Computed properties of PbSi2N4 (Imma)

PbSi2N4 was modelled from GeSi2N4 (Imma; itself made from Si3N4 by substitution) by replacing Ge by Pb.

How was it computed?
PBEsol: plane-wave DFT (VASP), gave the structure
PBE0: hybrid DFT (VASP), at the PBEsol geometry
MACE-MPA-0+D3(BJ): machine-learned potential, relaxed for itself
GLLB-SC: DFT with a model potential (GPAW), at the PBEsol geometry

Computing times, on virtual CPUs of a shared server
Method | k-points | One run
PBEsol (VASP) | 6×6×6 | not given
GLLB-SC (GPAW) | 6×6×6 | 8.5 min on 2 CPUs
PBE0 (VASP) | 3×3×3 | not given
MACE-MPA-0+D3(BJ) | n/a | 1 s on 1 CPU
One run is the wall time to compute the 14-atom cell from scratch, at fixed geometry with those k-points, plus any analysis of its bands, orbitals and charges, which differs between methods.

Spin-orbit coupling is left out of the properties listed below, though the crystal holds Pb.

Where are the atoms?
Orthorhombic, Imma (No. 74), with a = 5.943 Å, b = 5.951 Å, c = 8.323 Å
N 8i (0.233, 1/4, 0.514), 8h (0, 0.018, 0.728)
Si 4b (0, 0, 1/2), 4e (0, 3/4, 0.138)
Pb 4c (1/4, 1/4, 1/4)

Pb has 6 N at 2.19 to 2.20 Å.

What is known of its stability?
At 0 K, PBEsol finds no imaginary vibration at the zone centre.

What does the calculation predict?
Property | Method and value
Band gap (eV) | PBEsol gives 0.13, PBE0 gives 1.98, GLLB-SC gives 1.11
Formation energy (eV/atom) | PBEsol gives −0.091, MACE-MPA-0+D3(BJ) gives −0.195
Volume per atom (Å³) | PBEsol gives 10.51, MACE-MPA-0+D3(BJ) gives 10.55
Bulk modulus (GPa) | PBEsol gives 221, MACE-MPA-0+D3(BJ) gives 231
Harmonic-mean electron mass (m_e) | GLLB-SC gives 0.284
Harmonic-mean hole mass (m_e) | GLLB-SC gives 0.64

The PBEsol gap is so narrow that the bands may be crossed or inverted. The tight-binding model GFN1-xTB disagrees on the harmonic-mean hole mass, giving 1.74 m_e.